Relaxed structures: La2FeAlO6

One point defect at a time was put into La2FeAlO6: Al-on-Fe antisite; H interstitial. The perfect cell has 40 atoms. Its lattice was held, and the atoms relaxed.

A neutral Al-on-Fe antisite in La2FeAlO6 (R-3), 40-atom cell, spin-polarized, not the ground state, relaxed in r2SCAN:
{"group": "R-3", "cell": {"a": 10.977, "c": 13.283}, "sites": [["Al", "3a", 0, 0, 0], ["Al", "3b", 0, 0, 0.5], ["Al", "9d", 0, 0.5, 0.5], ["Fe", "9e", 0, 0.5, 0], ["La", "6c", 0, 0, 0.2516], ["La", "18f", 0.0044, 0.502, 0.7501], ["O", "18f", 0.0007, 0.2758, 0.757], ["O", "18f", 0.0094, 0.7801, 0.748], ["O", "18f", 0.0488, 0.8875, 0.4179], ["O", "18f", 0.0642, 0.166, 0.9174]]}

A neutral Al-on-Fe antisite in La2FeAlO6 (R-3), 40-atom cell, spin-polarized, not the ground state, relaxed in PBEsol:
{"group": "R-3", "cell": {"a": 10.942, "c": 13.192}, "sites": [["Al", "3a", 0, 0, 0], ["Al", "3b", 0, 0, 0.5], ["Al", "9d", 0, 0.5, 0.5], ["Fe", "9e", 0, 0.5, 0], ["La", "6c", 0, 0, 0.2526], ["La", "18f", 0.0051, 0.502, 0.7503], ["O", "18f", 0.0007, 0.7229, 0.242], ["O", "18f", 0.0101, 0.7824, 0.7468], ["O", "18f", 0.0457, 0.8846, 0.4176], ["O", "18f", 0.0638, 0.1663, 0.9174]]}

A neutral H interstitial in La2FeAlO6 (R-3), 40-atom cell, spin-polarized, not the ground state, relaxed in r2SCAN:
41
Lattice="-5.4886 3.1688 -4.4277 0 6.3377 4.4277 5.4886 3.1688 -4.4277" pbc="T T T"
Al 0.023 6.344 -6.005
O 1.51 5.563 -5.132
O -1.172 5.323 -4.929
O -0.073 7.725 -4.722
Fe -2.747 4.731 -3.772
Fe 2.746 4.727 -3.798
Fe 0.008 9.499 -3.798
O 2.86 6.55 -2.888
O 0.073 11.277 -2.849
O -1.474 3.647 -2.661
O -2.436 6.405 -2.69
O -1.618 8.96 -2.716
O -4.299 4.2 -2.634
O 1.155 4.263 -2.636
La 0.018 6.374 -2.633
O 4 3.943 -2.443
O 1.203 8.651 -2.42
Al 0.02 3.14 -1.606
Al -2.737 7.906 -1.582
Al 2.785 7.946 -1.618
O 4.296 7.179 -0.749
O -1.136 2.029 -0.558
O 1.625 6.824 -0.561
O -1.187 7.4 -0.564
O 1.509 2.633 -0.536
La -2.794 4.696 -0.548
O -3.025 9.416 -0.486
O -0.362 4.593 -0.445
La 2.843 4.675 -0.374
O -3.859 6.866 -0.449
La 0.029 9.565 -0.405
O 2.594 9.236 -0.232
H 1.325 7.454 0.123
Fe -0.135 6.218 0.682
O 0.441 8.005 1.615
La -0.061 3.111 1.653
La -2.822 7.947 1.67
O 1.211 5.221 1.792
O -1.638 5.885 1.831
La 2.879 7.987 1.91
La -0.003 6.265 3.873

A neutral H interstitial in La2FeAlO6 (R-3), 40-atom cell, spin-polarized, not the ground state, relaxed in PBEsol:
41
Lattice="-5.4711 3.1588 -4.3975 0 6.3175 4.3975 5.4711 3.1588 -4.3975" pbc="T T T"
Al 0.023 6.326 -5.962
O 1.52 5.531 -5.129
O -1.156 5.289 -4.889
O -0.053 7.683 -4.661
Fe 2.74 4.713 -3.775
Fe 0.009 9.47 -3.773
Fe -2.735 4.718 -3.749
O 2.828 6.544 -2.893
O 0.058 11.263 -2.859
O -2.399 6.38 -2.671
O -1.628 8.947 -2.705
O -1.482 3.601 -2.647
O -4.286 4.206 -2.619
O 1.131 4.255 -2.643
La 0.03 6.369 -2.599
O 3.98 3.956 -2.394
O 1.191 8.642 -2.374
Al 0.023 3.125 -1.601
Al -2.729 7.882 -1.574
Al 2.768 7.917 -1.598
O 4.294 7.14 -0.777
La -2.807 4.669 -0.566
O -1.168 7.403 -0.554
O -1.107 2.012 -0.542
O 1.521 2.656 -0.538
O -0.383 4.597 -0.452
O 1.622 6.794 -0.535
O -3.044 9.395 -0.487
La 2.847 4.675 -0.352
O -3.832 6.833 -0.439
La 0.052 9.54 -0.389
O 2.616 9.201 -0.209
H 1.304 7.416 0.186
Fe -0.163 6.18 0.674
La -0.079 3.085 1.622
La -2.835 7.923 1.639
O 0.473 7.954 1.587
O 1.184 5.172 1.772
O -1.637 5.884 1.814
La 2.891 7.979 1.91
La -0.009 6.226 3.83
